Relaxed structures: Au5BiS4

Films of Au5BiS4 with (100) faces were cut to different thicknesses. Each has the bulk's composition, and bare surfaces. Indices refer to the conventional cell of the ordered crystal (P-1). The in-plane lattice was held at the bulk's, and all atoms relaxed.

The (100) surface of Au5BiS4 (P-1), 4.0 Å film, relaxed in r2SCAN:
10
Lattice="7.6789 0.0856 0 -2.6348 7.2224 0 0 0 16.5984" pbc="T T F"
S 4.015 5.871 6.646
S 6.217 1.806 7.506
Au 4.351 3.852 7.661
Au 2.022 6.085 7.81
Bi 0.635 0.119 8.299
Au -0.683 3.73 8.299
Au 4.291 1.461 8.788
Au 1.962 3.694 8.937
S 0.096 5.739 9.092
S 2.298 1.674 9.953

The (100) surface of Au5BiS4 (P-1), 4.0 Å film, relaxed in PBEsol:
10
Lattice="7.7064 0.0001 0 -2.7236 7.1305 0 0 0 16.5984" pbc="T T F"
S 4.01 5.7 6.616
S 6.173 1.652 7.593
Au 4.347 3.748 7.74
Au 2.033 5.992 7.77
Bi 0.636 0.11 8.299
Au -0.726 3.675 8.299
Au 4.221 1.358 8.828
Au 1.907 3.602 8.858
S 0.081 5.698 9.005
S 2.245 1.651 9.982

The (100) surface of Au5BiS4 (P-1), 8.1 Å film, relaxed in r2SCAN:
20
Lattice="7.6789 0.0856 0 -2.6348 7.2224 0 0 0 20.6477" pbc="T T F"
S 3.858 5.016 5.823
Au 4.764 3.072 6.602
Au 1.967 5.158 7.1
Bi 5.145 6.524 7.597
S 5.866 1.336 7.767
Au -0.639 3.237 8.221
S 0.245 5.379 8.582
Au 4.335 1.434 9.527
Au 1.498 3.801 9.937
S 4.622 5.931 10.038
S 2.326 1.733 10.609
Au 5.45 3.864 10.711
Au 2.613 6.231 11.12
S 6.704 2.285 12.065
Au -0.091 4.342 12.427
S 1.082 6.328 12.881
Bi 1.803 1.14 13.05
Au 4.981 2.507 13.548
Au 2.184 4.593 14.046
S 3.09 2.649 14.825

The (100) surface of Au5BiS4 (P-1), 8.1 Å film, relaxed in PBEsol:
20
Lattice="7.7064 0.0001 0 -2.7236 7.1305 0 0 0 20.6477" pbc="T T F"
S 3.652 4.613 5.85
Au 4.668 2.785 6.723
Au 1.819 4.952 7.147
Bi 5.011 6.119 7.589
S 5.924 1.18 7.865
Au -0.733 3.238 8.265
S 0.11 5.391 8.599
Au 4.332 1.353 9.552
Au 1.43 3.798 9.89
S 4.568 5.69 10.08
S 2.322 1.77 10.568
Au 5.46 3.662 10.758
Au 2.558 6.108 11.096
S 6.78 2.069 12.049
Au -0.084 4.222 12.382
S 0.966 6.28 12.783
Bi 1.879 1.342 13.059
Au 5.071 2.508 13.5
Au 2.222 4.676 13.925
S 3.237 2.847 14.797

The (100) surface of Au5BiS4 (P-1), 12.1 Å film, relaxed in r2SCAN:
30
Lattice="7.6789 0.0856 0 -2.6348 7.2224 0 0 0 24.697" pbc="T T F"
S 4.09 5.571 6.273
Au 4.881 3.486 6.717
S 6.116 1.561 7.427
Au 2.167 5.618 7.526
Bi -2.1 6.828 8.044
Au -0.47 3.391 8.193
S 0.313 5.489 8.864
Au 4.397 1.413 8.993
Au 1.67 3.668 9.926
S 2.38 1.476 10.112
S 4.82 5.874 10.372
Au 5.422 3.616 10.575
Au 2.713 5.985 11.3
S 6.592 1.882 11.857
Bi 1.269 0.238 12.349
Au -0.048 3.849 12.349
S 0.991 5.902 12.84
Au 4.87 1.799 13.397
Au 2.161 4.167 14.122
S 2.763 1.909 14.325
S 5.203 6.308 14.585
Au 5.913 4.115 14.771
Au 3.186 6.371 15.704
S -0.409 2.208 15.833
Au 0.374 4.307 16.504
Bi 2.004 0.87 16.653
Au 5.416 2.165 17.171
S 1.467 6.222 17.27
Au 2.702 4.298 17.98
S 3.493 2.212 18.424

The (100) surface of Au5BiS4 (P-1), 12.1 Å film, relaxed in PBEsol:
30
Lattice="7.7064 0.0001 0 -2.7236 7.1305 0 0 0 24.697" pbc="T T F"
S 3.894 5.415 6.542
Au 4.762 3.389 7.056
S 6.162 1.493 7.497
Au 2.041 5.612 7.877
Bi -2.216 6.759 8.219
Au -0.523 3.389 8.352
Au 4.41 1.261 9.03
S 0.147 5.462 9.155
Au 1.655 3.615 10.026
S 2.355 1.422 10.079
S 4.722 5.678 10.518
Au 5.349 3.434 10.622
Au 2.61 5.904 11.378
S 6.638 1.731 11.792
Bi 1.271 0.22 12.349
Au -0.09 3.785 12.349
S 0.887 5.839 12.905
Au 4.916 1.666 13.319
Au 2.176 4.136 14.075
S 2.804 1.892 14.179
S 5.171 6.148 14.618
Au 5.871 3.955 14.671
S -0.328 2.108 15.542
Au 3.116 6.309 15.667
Au 0.342 4.181 16.345
Bi 2.035 0.811 16.478
Au 5.485 1.958 16.82
S 1.364 6.077 17.2
Au 2.763 4.181 17.641
S 3.631 2.155 18.155
